Relaxed structures: Ga2AlN3

In Ga2AlN3, one N atom in 24 (site 1 of 6) was replaced by C or P. All runs used one cell of 48 atoms, in which the atoms and the lattice relaxed.

Ga2AlN3 (P3m1), relaxed in PBEsol (Quantum ESPRESSO):
{"group": "P3m1", "cell": {"a": 3.159, "c": 15.386}, "sites": [["Al", "1b", "1/3", "2/3", 0.3324], ["Al", "1b", "1/3", "2/3", 0.6634], ["Ga", "1b", "1/3", "2/3", 0.9975], ["Ga", "1c", "2/3", "1/3", 0.1665], ["Ga", "1c", "2/3", "1/3", 0.4972], ["Ga", "1c", "2/3", "1/3", 0.8282], ["N", "1b", "1/3", "2/3", 0.2092], ["N", "1b", "1/3", "2/3", 0.5401], ["N", "1b", "1/3", "2/3", 0.8704], ["N", "1c", "2/3", "1/3", 0.0394], ["N", "1c", "2/3", "1/3", 0.3698], ["N", "1c", "2/3", "1/3", 0.7007]]}

C substituting for N (site 1 of 6) in Ga2AlN3 (P3m1), 1 in 24, relaxed in PBEsol (Quantum ESPRESSO):
{"group": "P3m1", "cell": {"a": 6.325, "c": 15.458}, "sites": [["Al", "1b", "1/3", "2/3", 0.3369], ["Al", "1b", "1/3", "2/3", 0.6684], ["Al", "3d", 0.3328, 0.1664, 0.6678], ["Al", "3d", 0.3378, 0.1689, 0.339], ["C", "1a", 0, 0, 0.2967], ["Ga", "1a", 0, 0, 0.1716], ["Ga", "1a", 0, 0, 0.5024], ["Ga", "1a", 0, 0, 0.8332], ["Ga", "1b", "1/3", "2/3", 0.0023], ["Ga", "3d", 0.0002, 0.5001, 0.833], ["Ga", "3d", 0.001, 0.5005, 0.5045], ["Ga", "3d", 0.3341, 0.1671, 0.0013], ["Ga", "3d", 0.5005, 0.001, 0.1716], ["N", "1a", 0, 0, 0.6299], ["N", "1a", 0, 0, 0.9596], ["N", "1b", "1/3", "2/3", 0.1295], ["N", "1b", "1/3", "2/3", 0.4603], ["N", "1b", "1/3", "2/3", 0.7907], ["N", "3d", 0, 0.5, 0.2991], ["N", "3d", 0.0005, 0.5003, 0.6311], ["N", "3d", 0.0008, 0.5004, 0.9594], ["N", "3d", 0.3332, 0.1666, 0.7906], ["N", "3d", 0.3357, 0.1678, 0.1272], ["N", "3d", 0.3362, 0.1681, 0.4618]]}

P substituting for N (site 1 of 6) in Ga2AlN3 (P3m1), 1 in 24, relaxed in PBEsol (Quantum ESPRESSO):
{"group": "P3m1", "cell": {"a": 6.381, "c": 15.541}, "sites": [["Al", "1b", "1/3", "2/3", 0.3378], ["Al", "1b", "1/3", "2/3", 0.6697], ["Al", "3d", 0.332, 0.166, 0.6686], ["Al", "3d", 0.3653, 0.1827, 0.3442], ["Ga", "1a", 0, 0, 0.1506], ["Ga", "1a", 0, 0, 0.5025], ["Ga", "1a", 0, 0, 0.8334], ["Ga", "1b", "1/3", "2/3", 0.0021], ["Ga", "3d", 0.0011, 0.5005, 0.8321], ["Ga", "3d", 0.0028, 0.5014, 0.5077], ["Ga", "3d", 0.3386, 0.1693, 0.998], ["Ga", "3d", 0.5013, 0.0026, 0.1713], ["N", "1a", 0, 0, 0.6303], ["N", "1a", 0, 0, 0.96], ["N", "1b", "1/3", "2/3", 0.1306], ["N", "1b", "1/3", "2/3", 0.462], ["N", "1b", "1/3", "2/3", 0.7908], ["N", "3d", 0.0011, 0.5005, 0.6332], ["N", "3d", 0.0029, 0.5014, 0.9576], ["N", "3d", 0.3327, 0.1663, 0.7909], ["N", "3d", 0.3396, 0.1698, 0.4658], ["N", "3d", 0.3422, 0.1711, 0.1231], ["N", "3d", 0.5006, 0.0011, 0.3004], ["P", "1a", 0, 0, 0.2923]]}
